Relaxed structures: HfO2

In HfO2, one Hf atom in 8 was replaced by Sc or W. All runs used one cell of 24 atoms, in which the atoms and the lattice relaxed.

Sc substituting for Hf in HfO2 (Pca21), 1 in 8, spin-polarized, relaxed in r2SCAN:
24
Lattice="-0.0044 5.0512 -5.0889 0.0046 -5.0449 -5.0826 -5.2083 -5.0435 0.0031" pbc="T T T"
O -4.505 -2.85 -8.366
O -1.903 -2.163 -8.343
Hf -2.781 -3.86 -7.629
Hf -0.164 -1.173 -7.611
O -3.963 -5.268 -6.352
O -1.424 0.165 -6.378
O -1.388 -4.837 -6.344
O -4.031 -0.186 -6.343
O -3.335 -2.824 -5.818
O -0.687 -2.176 -5.776
O -0.706 2.843 -5.849
Hf -5.039 -8.919 -5.072
Hf -2.456 -6.168 -5.065
Hf -2.438 -1.136 -5.083
Sc -5.025 -3.919 -5.04
O -3.812 -5.248 -3.789
O -1.206 -4.846 -3.824
O -3.831 -0.183 -3.814
O -1.238 0.188 -3.804
O -1.894 -2.182 -3.262
O -4.503 -2.867 -3.186
Hf -0.166 -1.148 -2.589
Hf -2.771 -3.862 -2.543
O -3.226 -2.875 -0.694

Sc substituting for Hf in HfO2 (Pca21), 1 in 8, spin-polarized, relaxed in PBEsol:
24
Lattice="-0.0017 5.0381 -5.0657 -0.0094 -5.0371 -5.0647 -5.1943 -5.0416 -0.0053" pbc="T T T"
O -4.507 -2.866 -8.329
O -1.904 -2.173 -8.311
Hf -2.783 -3.879 -7.601
Hf -0.172 -1.146 -7.582
O -3.956 -5.265 -6.334
O -1.387 -4.815 -6.318
O -4.003 -0.198 -6.322
O -1.417 0.167 -6.345
O -3.296 -2.84 -5.806
O -0.69 -2.169 -5.763
O -0.705 2.867 -5.809
Hf -5.036 -8.915 -5.072
Hf -2.44 -6.19 -5.072
Hf -2.433 -1.148 -5.071
Sc -5.027 -3.881 -5.045
O -3.808 -5.255 -3.776
O -1.221 -4.836 -3.801
O -3.827 -0.2 -3.8
O -1.237 0.188 -3.782
O -1.908 -2.187 -3.26
O -4.497 -2.86 -3.197
Hf -2.775 -3.886 -2.542
Hf -0.177 -1.155 -2.55
O -3.265 -2.883 -0.697

W substituting for Hf in HfO2 (Pca21), 1 in 8, spin-polarized, relaxed in r2SCAN:
24
Lattice="0.0118 5.019 -5.044 0.0071 -5.0237 -5.0486 -5.2279 -5.0238 0.0074" pbc="T T T"
O -4.507 -2.855 -8.307
O -1.917 -2.139 -8.243
Hf -0.154 -1.164 -7.562
Hf -2.783 -3.844 -7.545
O -4.006 -5.207 -6.27
O -1.388 -4.859 -6.3
O -3.98 -0.199 -6.299
O -1.353 0.216 -6.293
O -0.707 -2.181 -5.773
O -3.325 -2.86 -5.747
O -0.685 2.822 -5.724
Hf -5.05 -8.883 -5.046
Hf -2.425 -6.223 -5.035
W -5.01 -3.884 -4.998
Hf -2.426 -1.161 -5.041
O -3.849 -5.226 -3.777
O -1.213 -4.82 -3.777
O -3.822 -0.202 -3.76
O -1.211 0.222 -3.78
O -4.526 -2.865 -3.293
O -1.911 -2.155 -3.229
Hf -2.766 -3.857 -2.526
Hf -0.164 -1.186 -2.509
O -3.333 -2.851 -0.744

W substituting for Hf in HfO2 (Pca21), 1 in 8, spin-polarized, relaxed in PBEsol:
24
Lattice="0.0131 5.002 -5.0247 0.0095 -5.009 -5.0316 -5.2074 -5.0074 0.0082" pbc="T T T"
O -4.49 -2.851 -8.279
O -1.913 -2.123 -8.205
Hf -2.775 -3.835 -7.518
Hf -0.152 -1.16 -7.539
O -1.371 -4.845 -6.274
O -3.951 -0.207 -6.275
O -1.33 0.229 -6.264
O -3.98 -5.2 -6.238
O -0.701 -2.172 -5.752
O -3.309 -2.863 -5.715
O -0.673 2.808 -5.695
Hf -5.024 -8.861 -5.035
Hf -2.41 -6.206 -5.019
W -4.984 -3.877 -4.984
Hf -2.409 -1.153 -5.028
O -3.844 -5.217 -3.762
O -1.214 -4.799 -3.761
O -1.213 0.239 -3.764
O -3.814 -0.208 -3.742
O -4.516 -2.864 -3.291
O -1.907 -2.139 -3.215
Hf -2.757 -3.846 -2.526
Hf -0.165 -1.179 -2.507
O -3.318 -2.847 -0.745
